Relaxed structures: Se

The crystal structure of Se was changed from P3121 to Pmc21, R-3m or C2/m. The composition was held, and the atoms and the lattice relaxed within each structure's symmetry.

Se (Pbam), relaxed in PBE+D3(BJ) (VASP):
{"group": "Pbam", "cell": {"a": 4.125, "b": 8.375, "c": 2.698}, "sites": [["Se", "4h", 0.1775, 0.8807, 0.5]]}
